Relaxed structures: YbCo3

The amount of Ru in YbCo3 was varied, by putting it in place of one Co atom (site 2 of 3) in cells of 36 and 12 atoms. In each cell the atoms and the lattice relaxed.

YbCo3 (R-3m), spin-polarized, relaxed in PBEsol (our DFT code) (doubtful):
{"group": "R-3m", "cell": {"a": 4.878, "c": 23.742}, "sites": [["Co", "3b", 0, 0, 0.5], ["Co", "6c", 0, 0, 0.3343], ["Co", "18h", 0.0024, 0.5012, 0.9183], ["Yb", "3a", 0, 0, 0], ["Yb", "6c", 0, 0, 0.1413]]}

YbCo3 (R-3m), spin-polarized, relaxed in r2SCAN (VASP):
{"group": "R-3m", "cell": {"a": 5.016, "c": 23.324}, "sites": [["Co", "3b", 0, 0, 0.5], ["Co", "6c", 0, 0, 0.3324], ["Co", "18h", 0.0024, 0.5012, 0.0814], ["Yb", "3a", 0, 0, 0], ["Yb", "6c", 0, 0, 0.1427]]}

Ru substituting for Co (site 2 of 3) in YbCo3 (R-3m), 11.1% Ru, spin-polarized, relaxed in PBEsol (our DFT code) (doubtful):
12
Lattice="4.908 0 0 -2.454 -4.2504 0 0 2.8336 -7.9832" pbc="T T T"
Yb 2.454 -1.417 -7.979
Ru 2.454 1.417 -7.976
Co 0 -1.388 -5.99
Co 1.202 0.694 -5.99
Co 3.706 0.694 -5.99
Yb 2.454 -1.417 -4.589
Co 2.454 1.417 -4.013
Yb 0 0 -3.37
Co -1.216 -2.131 -1.993
Co 1.216 -2.131 -1.993
Co 2.454 0.013 -1.993
Co 0 -2.834 -0.017

Ru substituting for Co (site 2 of 3) in YbCo3 (R-3m), 11.1% Ru, spin-polarized, relaxed in r2SCAN (VASP):
12
Lattice="5.0229 0 0 -2.5114 -4.3499 0 0 2.9 -7.9264" pbc="T T T"
Yb -2.511 -1.45 -7.924
Co 0 0 -7.907
Co 0 -1.433 -5.943
Co 1.241 0.717 -5.943
Co 3.782 0.717 -5.943
Yb 2.511 -1.45 -4.523
Co 2.511 1.45 -3.989
Yb 0 0 -3.377
Co -1.226 -2.192 -1.985
Co 1.226 -2.192 -1.985
Co 2.511 0.034 -1.985
Ru 2.511 -1.45 -0.018
